Relaxed structures: InGa4AlAs6

One point defect at a time was put into InGa4AlAs6: Ga-on-Al antisite; In vacancy. The perfect cell has 48 atoms. Its lattice was held, and the atoms relaxed.

InGa4AlAs6 (Pm), relaxed in r2SCAN:
{"group": "Pm", "cell": {"a": 7.038, "b": 4.059, "c": 9.946, "beta": 90.06}, "sites": [["Al", "1b", 0.1639, 0.5, 0.6676], ["As", "1a", 0.0004, 0, 0.7516], ["As", "1a", 0.3187, 0, 0.0939], ["As", "1a", 0.6684, 0, 0.4122], ["As", "1b", 0.1639, 0.5, 0.421], ["As", "1b", 0.501, 0.5, 0.7353], ["As", "1b", 0.8468, 0.5, 0.0864], ["Ga", "1a", 0.3299, 0, 0.3398], ["Ga", "1a", 0.6708, 0, 0.6601], ["Ga", "1a", 0.9999, 0, 0.001], ["Ga", "1b", 0.8359, 0.5, 0.3327], ["In", "1b", 0.5002, 0.5, 0.9984]]}

InGa4AlAs6 (Pm), relaxed in PBEsol:
{"group": "Pm", "cell": {"a": 7.027, "b": 4.051, "c": 9.93, "beta": 90.1}, "sites": [["Al", "1b", 0.1639, 0.5, 0.6678], ["As", "1a", 0, 0, 0.7518], ["As", "1a", 0.3189, 0, 0.0938], ["As", "1a", 0.6684, 0, 0.4122], ["As", "1b", 0.1639, 0.5, 0.4208], ["As", "1b", 0.5014, 0.5, 0.7353], ["As", "1b", 0.8467, 0.5, 0.0864], ["Ga", "1a", 0.3301, 0, 0.3399], ["Ga", "1a", 0.671, 0, 0.6601], ["Ga", "1a", 0.9997, 0, 0.0009], ["Ga", "1b", 0.8358, 0.5, 0.3327], ["In", "1b", 0.5003, 0.5, 0.9982]]}

InGa4AlAs6 (Pm), relaxed in r2SCAN+D3(BJ):
{"group": "Pm", "cell": {"a": 7.007, "b": 4.038, "c": 9.9, "beta": 90.11}, "sites": [["Al", "1b", 0.1639, 0.5, 0.6678], ["As", "1a", 0.0003, 0, 0.7516], ["As", "1a", 0.3186, 0, 0.0941], ["As", "1a", 0.6683, 0, 0.4121], ["As", "1b", 0.1638, 0.5, 0.4212], ["As", "1b", 0.5011, 0.5, 0.735], ["As", "1b", 0.847, 0.5, 0.0865], ["Ga", "1a", 0.3298, 0, 0.34], ["Ga", "1a", 0.671, 0, 0.66], ["Ga", "1a", 0.9998, 0, 0.0009], ["Ga", "1b", 0.8359, 0.5, 0.3327], ["In", "1b", 0.5004, 0.5, 0.9982]]}

A neutral Ga-on-Al antisite in InGa4AlAs6 (Pm), 48-atom cell, relaxed in r2SCAN:
48
Lattice="-7.0383 -8.1178 0.0038 -7.0383 8.1178 0.0038 7.0437 0 -9.9503" pbc="T T T"
Ga 0.005 -4.059 -9.936
Ga -7.032 -0.003 -9.934
Ga 0.005 0 -9.936
Ga 0.006 4.062 -9.938
As -1.073 -6.089 -9.088
As -1.072 -2.029 -9.085
As -1.073 2.03 -9.088
As -1.074 6.088 -9.086
As 2.248 -4.058 -9.013
As -4.79 0 -9.009
As 2.248 -0.001 -9.013
As 2.248 4.059 -9.012
Ga -1.151 -6.088 -6.638
Ga -4.713 -4.059 -6.564
Ga -1.152 -2.029 -6.635
Ga -4.713 0 -6.564
Ga 2.327 0.001 -6.567
Ga -1.151 2.029 -6.638
Ga -4.712 4.058 -6.563
Ga -1.152 6.088 -6.637
As -2.331 -4.059 -5.845
As -5.882 -2.029 -5.755
As 1.158 -2.029 -5.763
As -9.369 0 -5.842
As -2.331 0 -5.845
As -5.882 2.029 -5.756
As 1.157 2.03 -5.759
As -2.331 4.058 -5.845
Ga -2.313 -4.057 -3.379
Ga -9.357 0 -3.376
Ga -2.313 -0.002 -3.379
Ga -2.318 4.059 -3.38
Al -5.881 -6.088 -3.304
Al -5.884 -2.029 -3.303
Al -5.881 2.029 -3.304
Ga -5.884 6.088 -3.308
As -3.51 -6.087 -2.631
As -3.511 -2.029 -2.632
As -3.51 2.028 -2.631
As -3.511 6.088 -2.627
As -7.036 -4.059 -2.467
As -7.036 0 -2.467
As 0.005 0 -2.471
As -7.034 4.059 -2.467
In -10.556 -2.029 -0.008
In -3.518 -2.029 -0.015
In -10.556 2.03 -0.01
In -3.518 2.029 -0.014

A neutral Ga-on-Al antisite in InGa4AlAs6 (Pm), 48-atom cell, relaxed in PBEsol:
48
Lattice="-7.0274 -8.1015 0.0059 -7.0274 8.1015 0.0059 7.0356 0 -9.9359" pbc="T T T"
Ga 0.005 -4.051 -9.921
Ga 0.005 0 -9.921
Ga 0.007 4.054 -9.923
Ga 0.007 8.099 -9.923
As -1.07 -6.078 -9.073
As -1.069 -2.025 -9.069
As -1.07 2.027 -9.073
As -1.071 6.076 -9.071
As 2.248 -4.05 -8.999
As -4.779 0 -8.993
As 2.248 -0.001 -8.999
As 2.248 4.05 -8.999
Ga -1.148 -6.076 -6.627
Ga -1.149 -2.025 -6.623
Ga 2.326 0.001 -6.555
Ga -1.148 2.025 -6.627
Ga -1.149 6.076 -6.626
Ga -4.702 -4.05 -6.55
Ga -4.702 0 -6.55
Ga -4.701 4.05 -6.549
As -2.325 -4.051 -5.835
As 1.158 -2.025 -5.754
As -9.352 0 -5.829
As -2.325 0 -5.835
As 1.157 2.026 -5.752
As -2.325 4.05 -5.835
As -5.871 -2.025 -5.746
As -5.871 2.025 -5.747
Ga -2.306 -4.049 -3.373
Ga -9.341 -0.001 -3.367
Ga -2.306 -0.002 -3.373
Ga -2.313 4.052 -3.373
Al -5.871 -6.076 -3.295
Al -5.874 -2.025 -3.294
Al -5.871 2.025 -3.295
Ga -5.873 6.076 -3.3
As -3.5 -6.075 -2.625
As -3.502 -2.025 -2.626
As -3.5 2.024 -2.625
As -3.506 6.076 -2.62
As -7.028 -4.051 -2.458
As -7.028 0 -2.458
As 0.005 -0.003 -2.466
As -7.022 4.054 -2.46
In -10.54 -2.025 -0.005
In -3.513 -2.025 -0.016
In -10.54 2.026 -0.009
In -3.513 2.025 -0.015

A neutral Ga-on-Al antisite in InGa4AlAs6 (Pm), 48-atom cell, relaxed in r2SCAN+D3(BJ):
48
Lattice="-7.0068 -8.0751 0.0067 -7.0068 8.0751 0.0067 7.0164 0 -9.9063" pbc="T T T"
Ga 0.008 -4.037 -9.891
Ga -6.997 -0.003 -9.886
Ga 0.008 0 -9.891
Ga 0.01 4.04 -9.893
As -1.062 -6.057 -9.044
As 2.241 -4.037 -8.97
As -1.062 -2.019 -9.041
As -4.765 0 -8.963
As 2.241 -0.001 -8.97
As -1.062 2.02 -9.044
As 2.242 4.037 -8.97
As -1.063 6.056 -9.042
Ga -1.143 -6.056 -6.606
Ga -1.145 -2.019 -6.603
Ga -1.143 2.019 -6.606
Ga -1.144 6.056 -6.604
Ga -4.69 -4.037 -6.529
Ga -4.69 0 -6.529
Ga 2.318 0.001 -6.535
Ga -4.689 4.036 -6.528
As -2.319 -4.038 -5.818
As -9.325 0.001 -5.811
As -2.319 0 -5.818
As -2.318 4.037 -5.818
As -5.854 -2.019 -5.724
As 1.154 -2.019 -5.735
As -5.854 2.018 -5.725
As 1.153 2.019 -5.731
Ga -2.3 -4.036 -3.364
Ga -9.313 0 -3.358
Ga -2.3 -0.002 -3.364
Ga -2.306 4.038 -3.364
Al -5.854 -6.056 -3.284
Al -5.857 -2.019 -3.283
Al -5.854 2.018 -3.284
Ga -5.856 6.056 -3.288
As -3.492 -6.055 -2.619
As -3.494 -2.019 -2.62
As -3.492 2.017 -2.619
As -3.494 6.056 -2.615
As -7.005 -4.038 -2.452
As -7.005 0 -2.452
As 0.005 0 -2.459
As -7.002 4.038 -2.453
In -10.507 -2.019 -0.005
In -3.5 -2.019 -0.015
In -10.507 2.019 -0.007
In -3.5 2.018 -0.014

A neutral In vacancy in InGa4AlAs6 (Pm), 48-atom cell, relaxed in r2SCAN:
47
Lattice="-7.0383 -8.1178 0.0038 -7.0383 8.1178 0.0038 7.0437 0 -9.9503" pbc="T T T"
Ga -0.057 -4.017 -9.927
Ga -6.955 -0.046 -9.928
Ga -0.057 -0.042 -9.927
Ga 0.083 4.105 -9.932
As -1.291 -2.029 -9.156
As -1.046 -6.109 -9.082
As -4.658 -0.423 -9.083
As -1.046 2.051 -9.082
As 2.38 4.482 -9.087
As -1.096 6.088 -9.089
As 2.232 -4.132 -9.028
As 2.232 0.074 -9.028
Ga -1.172 -2.029 -6.692
Ga -1.155 -6.089 -6.627
Ga -4.716 -4.007 -6.636
Ga -4.716 -0.052 -6.636
Ga 2.321 0.011 -6.576
Ga -1.155 2.03 -6.627
Ga -4.717 4.048 -6.573
Ga -1.161 6.088 -6.633
As -2.339 -4.053 -5.838
As 1.165 -2.029 -5.767
As -9.379 -0.004 -5.833
As -2.339 -0.006 -5.838
As -5.871 2 -5.783
As 1.167 2.058 -5.787
As -2.341 4.063 -5.837
As -5.898 -2.029 -5.726
Ga -2.308 -4.068 -3.359
Ga -2.308 0.009 -3.359
Al -5.873 -6.074 -3.309
Al -5.898 -2.029 -3.275
Ga -9.391 -0.073 -3.345
Al -5.873 2.015 -3.309
Ga -2.353 4.132 -3.349
Al -5.814 6.088 -3.268
As -3.504 -6.112 -2.622
As -3.512 -2.029 -2.627
As -3.504 2.054 -2.622
As -7.049 -4.064 -2.463
As -7.049 0.005 -2.463
As 0.022 -0.002 -2.48
As -7.016 4.06 -2.476
As -10.532 -2.029 -2.414
In -3.549 -2.029 -0.011
In -10.563 1.845 0.002
In -3.524 2.214 -0.002

A neutral In vacancy in InGa4AlAs6 (Pm), 48-atom cell, relaxed in PBEsol:
47
Lattice="-7.0274 -8.1015 0.0059 -7.0274 8.1015 0.0059 7.0356 0 -9.9359" pbc="T T T"
Ga -0.09 -3.98 -9.895
Ga -0.09 -0.071 -9.895
Ga -6.905 -0.042 -9.908
In -3.521 1.856 -9.924
In 3.507 2.195 -9.93
Ga 0.122 4.093 -9.914
As -1.422 -2.025 -9.163
As -1.042 -6.104 -9.067
As -4.589 -0.471 -9.105
As -1.042 2.054 -9.067
As 2.438 4.522 -9.11
As -1.076 6.076 -9.079
As 2.209 -4.115 -9.015
As 2.209 0.064 -9.015
Ga -4.693 -3.997 -6.654
Ga -1.161 -2.025 -6.701
Ga -4.693 -0.053 -6.654
Ga -1.152 -6.079 -6.611
Ga 2.322 0.008 -6.564
Ga -1.152 2.028 -6.611
Ga -4.706 4.043 -6.559
Ga -1.151 6.076 -6.622
As -2.33 -4.042 -5.831
As 1.158 -2.025 -5.763
As -9.364 -0.01 -5.808
As -2.33 -0.009 -5.831
As -5.853 1.986 -5.783
As 1.174 2.065 -5.789
As -2.336 4.061 -5.814
As -5.875 -2.025 -5.726
Ga -2.299 -4.062 -3.351
Ga -2.299 0.011 -3.351
Al -5.864 -6.054 -3.304
Al -5.891 -2.025 -3.267
Ga -9.389 -0.094 -3.32
Al -5.864 2.003 -3.304
Ga -2.362 4.144 -3.325
Al -5.781 6.076 -3.262
As -3.495 -6.101 -2.615
As -3.502 -2.025 -2.623
As -3.495 2.051 -2.615
As 0.028 -0.003 -2.478
As -6.999 4.053 -2.472
As -7.049 -4.053 -2.447
As -7.049 0.002 -2.447
As -10.521 -2.025 -2.305
In -3.537 -2.025 -0.009

A neutral In vacancy in InGa4AlAs6 (Pm), 48-atom cell, relaxed in r2SCAN+D3(BJ):
47
Lattice="-7.0068 -8.0751 0.0067 -7.0068 8.0751 0.0067 7.0164 0 -9.9063" pbc="T T T"
Ga -0.061 -3.991 -9.879
Ga -6.915 -0.048 -9.879
Ga -0.061 -0.047 -9.879
Ga 0.092 4.085 -9.886
As -1.31 -2.019 -9.121
As 2.383 4.486 -9.051
As -1.036 -6.081 -9.039
As 2.221 -4.116 -8.988
As -4.623 -0.449 -9.044
As 2.221 0.079 -8.988
As -1.036 2.043 -9.039
As -1.089 6.056 -9.047
Ga -1.164 -2.019 -6.665
Ga -1.148 -6.059 -6.594
Ga -4.69 -3.982 -6.606
Ga -4.69 -0.056 -6.606
Ga -1.148 2.021 -6.594
Ga -1.154 6.056 -6.602
Ga 2.313 0.011 -6.547
Ga -4.694 4.027 -6.54
As -2.325 -4.031 -5.81
As -9.336 -0.006 -5.799
As -2.325 -0.006 -5.81
As -5.84 1.986 -5.756
As 1.167 2.052 -5.763
As -2.329 4.043 -5.806
As -5.87 -2.019 -5.694
As 1.162 -2.019 -5.741
Al -5.845 -6.04 -3.293
Ga -2.294 -4.048 -3.341
Al -5.871 -2.019 -3.254
Ga -9.35 -0.08 -3.323
Ga -2.294 0.01 -3.341
Al -5.845 2.002 -3.293
Ga -2.343 4.118 -3.329
Al -5.778 6.056 -3.248
As -3.486 -6.082 -2.611
As -3.494 -2.019 -2.616
As -3.486 2.044 -2.611
As 0.026 -0.002 -2.469
As -6.981 4.039 -2.463
As -7.018 -4.043 -2.447
As -10.48 -2.019 -2.365
As -7.018 0.006 -2.447
In -3.538 -2.019 -0.01
In -10.516 1.827 0.005
In -3.509 2.21 -0.001
